Relaxed structures: NbW2CN2

One point defect at a time was put into NbW2CN2: W-on-Nb antisite; W vacancy. The perfect cell has 24 atoms. Its lattice was held, and the atoms relaxed.

A neutral W-on-Nb antisite in NbW2CN2 (P-6m2), 24-atom cell, relaxed in PBEsol (Quantum ESPRESSO):
{"group": "P-6m2", "cell": {"a": 5.793, "c": 8.51}, "sites": [["C", "1d", "1/3", "2/3", 0.5], ["C", "3k", 0.3334, 0.1667, 0.5], ["N", "2h", "1/3", "2/3", 0.1716], ["N", "6n", 0.3306, 0.1653, 0.1695], ["Nb", "3j", 0.0007, 0.5004, 0], ["W", "1a", 0, 0, 0], ["W", "2g", 0, 0, 0.3356], ["W", "6n", 0.5001, 0.0001, 0.3353]]}

A neutral W vacancy in NbW2CN2 (P-6m2), 24-atom cell, relaxed in PBEsol (Quantum ESPRESSO):
{"group": "P3m1", "cell": {"a": 5.793, "c": 8.51}, "sites": [["C", "1c", "2/3", "1/3", 0.4972], ["C", "3d", 0.1657, 0.3315, 0.5035], ["N", "1c", "2/3", "1/3", 0.1772], ["N", "1c", "2/3", "1/3", 0.8275], ["N", "3d", 0.1609, 0.3219, 0.1649], ["N", "3d", 0.167, 0.3341, 0.8271], ["Nb", "1b", "1/3", "2/3", 0.013], ["Nb", "3d", 0.3294, 0.1647, 0.0008], ["W", "1b", "1/3", "2/3", 0.6604], ["W", "3d", 0.3291, 0.1645, 0.3361], ["W", "3d", 0.3294, 0.1647, 0.664]]}
